Relaxed structures: ScAlN2

Superlattices of ScAlN2 and ScGaN2 were built with (001) interfaces. Each has n planes of Al and then n of Ga, and n was varied. Indices refer to the conventional cell of the ordered crystal (Pmc21). Each stands free: its atoms and lattice relaxed, so the two kinds of layer share one in-plane lattice. The two pure crystals are given unstrained, in the same structure.

ScAlN2 (Pmc21), relaxed in PBEsol (VASP):
{"group": "Pmc2_1", "cell": {"a": 3.397, "b": 6.101, "c": 4.517}, "sites": [["Al", "2a", 0, 0.3397, 0.9719], ["N", "2a", 0, 0.3575, 0.4055], ["N", "2b", 0.5, 0.1809, 0.9321], ["Sc", "2b", 0.5, 0.1746, 0.4504]]}

Sc2AlGaN4 (Pm), 1 + 1 superlattice, relaxed in PBEsol (VASP):
{"group": "Pm", "cell": {"a": 4.993, "b": 3.338, "c": 5.932, "beta": 90.03}, "sites": [["Al", "1a", 0.5055, 0, 0.663], ["Ga", "1a", 0.0055, 0, 0.3391], ["N", "1a", 0.1269, 0, 0.6468], ["N", "1a", 0.6158, 0, 0.3601], ["N", "1b", 0.094, 0.5, 0.1738], ["N", "1b", 0.5911, 0.5, 0.8187], ["Sc", "1b", 0.0199, 0.5, 0.824], ["Sc", "1b", 0.5213, 0.5, 0.1746]]}

Sc2AlGaN4 (Pm), 1 + 1 superlattice, relaxed in r2SCAN (VASP):
{"group": "Pm", "cell": {"a": 5.074, "b": 3.34, "c": 5.917, "beta": 90.05}, "sites": [["Al", "1a", 0.5028, 0, 0.6625], ["Ga", "1a", 0.003, 0, 0.3398], ["N", "1a", 0.1322, 0, 0.6468], ["N", "1a", 0.6192, 0, 0.3614], ["N", "1b", 0.0956, 0.5, 0.1749], ["N", "1b", 0.5924, 0.5, 0.8166], ["Sc", "1b", 0.0167, 0.5, 0.8231], ["Sc", "1b", 0.5181, 0.5, 0.175]]}

Sc2AlGaN4 (Pm), 2 + 2 superlattice, relaxed in PBEsol (VASP):
{"group": "Pm", "cell": {"a": 5.94, "b": 3.341, "c": 9.953, "beta": 90.01}, "sites": [["Al", "1a", 0.3383, 0, 0.9987], ["Al", "1a", 0.6597, 0, 0.2444], ["Ga", "1a", 0.3377, 0, 0.4953], ["Ga", "1a", 0.6644, 0, 0.7493], ["N", "1a", 0.3563, 0, 0.6917], ["N", "1a", 0.3571, 0, 0.1879], ["N", "1a", 0.6414, 0, 0.9449], ["N", "1a", 0.645, 0, 0.4346], ["N", "1b", 0.173, 0.5, 0.4515], ["N", "1b", 0.1821, 0.5, 0.9568], ["N", "1b", 0.8178, 0.5, 0.204], ["N", "1b", 0.8272, 0.5, 0.704], ["Sc", "1b", 0.1739, 0.5, 0.2371], ["Sc", "1b", 0.1767, 0.5, 0.7415], ["Sc", "1b", 0.8233, 0.5, 0.488], ["Sc", "1b", 0.826, 0.5, 0.9903]]}

Sc2AlGaN4 (Pm), 2 + 2 superlattice, relaxed in r2SCAN (VASP):
{"group": "Pm", "cell": {"a": 5.914, "b": 3.34, "c": 10.152, "beta": 90.01}, "sites": [["Al", "1a", 0.3393, 0, 0.001], ["Al", "1a", 0.6593, 0, 0.2468], ["Ga", "1a", 0.3377, 0, 0.4962], ["Ga", "1a", 0.6639, 0, 0.7501], ["N", "1a", 0.3555, 0, 0.6886], ["N", "1a", 0.3592, 0, 0.1857], ["N", "1a", 0.6396, 0, 0.9417], ["N", "1a", 0.6454, 0, 0.4324], ["N", "1b", 0.1744, 0.5, 0.4489], ["N", "1b", 0.1837, 0.5, 0.9573], ["N", "1b", 0.8151, 0.5, 0.2031], ["N", "1b", 0.8269, 0.5, 0.7027], ["Sc", "1b", 0.1745, 0.5, 0.2383], ["Sc", "1b", 0.1777, 0.5, 0.7448], ["Sc", "1b", 0.8235, 0.5, 0.4899], ["Sc", "1b", 0.8242, 0.5, 0.9928]]}

Sc2AlGaN4 (Pm), 3 + 3 superlattice, relaxed in PBEsol (VASP):
{"group": "Pm", "cell": {"a": 5.938, "b": 3.341, "c": 14.936, "beta": 90.01}, "sites": [["Al", "1a", 0.3408, 0, 0.0024], ["Al", "1a", 0.6604, 0, 0.8381], ["Al", "1a", 0.662, 0, 0.1661], ["Ga", "1a", 0.3361, 0, 0.3327], ["Ga", "1a", 0.3382, 0, 0.671], ["Ga", "1a", 0.6646, 0, 0.5019], ["N", "1a", 0.3559, 0, 0.5401], ["N", "1a", 0.3586, 0, 0.8764], ["N", "1a", 0.3591, 0, 0.2022], ["N", "1a", 0.643, 0, 0.0401], ["N", "1a", 0.6447, 0, 0.3709], ["N", "1a", 0.6455, 0, 0.7115], ["N", "1b", 0.1726, 0.5, 0.3626], ["N", "1b", 0.174, 0.5, 0.7007], ["N", "1b", 0.1824, 0.5, 0.0291], ["N", "1b", 0.8182, 0.5, 0.8652], ["N", "1b", 0.8184, 0.5, 0.1938], ["N", "1b", 0.8269, 0.5, 0.5325], ["Sc", "1b", 0.1747, 0.5, 0.1715], ["Sc", "1b", 0.175, 0.5, 0.8437], ["Sc", "1b", 0.1756, 0.5, 0.5064], ["Sc", "1b", 0.8236, 0.5, 0.3371], ["Sc", "1b", 0.8242, 0.5, 0.6764], ["Sc", "1b", 0.8256, 0.5, 0.0076]]}

Sc2AlGaN4 (Pm), 3 + 3 superlattice, relaxed in r2SCAN (VASP):
{"group": "Pm", "cell": {"a": 5.914, "b": 3.341, "c": 15.226, "beta": 90.02}, "sites": [["Al", "1a", 0.3416, 0, 0.0007], ["Al", "1a", 0.6601, 0, 0.8369], ["Al", "1a", 0.6612, 0, 0.1647], ["Ga", "1a", 0.3366, 0, 0.3319], ["Ga", "1a", 0.3385, 0, 0.6705], ["Ga", "1a", 0.6643, 0, 0.5013], ["N", "1a", 0.3552, 0, 0.542], ["N", "1a", 0.3604, 0, 0.8777], ["N", "1a", 0.3604, 0, 0.2039], ["N", "1a", 0.6409, 0, 0.0417], ["N", "1a", 0.6453, 0, 0.3728], ["N", "1a", 0.6458, 0, 0.7134], ["N", "1b", 0.1733, 0.5, 0.3633], ["N", "1b", 0.1755, 0.5, 0.7022], ["N", "1b", 0.1845, 0.5, 0.029], ["N", "1b", 0.8157, 0.5, 0.8659], ["N", "1b", 0.8167, 0.5, 0.1936], ["N", "1b", 0.8258, 0.5, 0.5339], ["Sc", "1b", 0.1755, 0.5, 0.8428], ["Sc", "1b", 0.1757, 0.5, 0.5051], ["Sc", "1b", 0.176, 0.5, 0.1696], ["Sc", "1b", 0.8227, 0.5, 0.3352], ["Sc", "1b", 0.824, 0.5, 0.6755], ["Sc", "1b", 0.8241, 0.5, 0.0063]]}

ScGaN2 (Pmc21), relaxed in PBEsol (VASP):
{"group": "Pmc2_1", "cell": {"a": 3.351, "b": 5.921, "c": 5.111}, "sites": [["Ga", "2a", 0, 0.3361, 0.9966], ["N", "2a", 0, 0.3545, 0.3772], ["N", "2b", 0.5, 0.1732, 0.9008], ["Sc", "2b", 0.5, 0.176, 0.4855]]}

ScGaN2 (Pmc21), relaxed in r2SCAN (VASP):
{"group": "Pmc2_1", "cell": {"a": 3.364, "b": 5.927, "c": 5.161}, "sites": [["Ga", "2a", 0, 0.3366, 0.9975], ["N", "2a", 0, 0.3544, 0.3752], ["N", "2b", 0.5, 0.1744, 0.9006], ["Sc", "2b", 0.5, 0.1764, 0.4867]]}
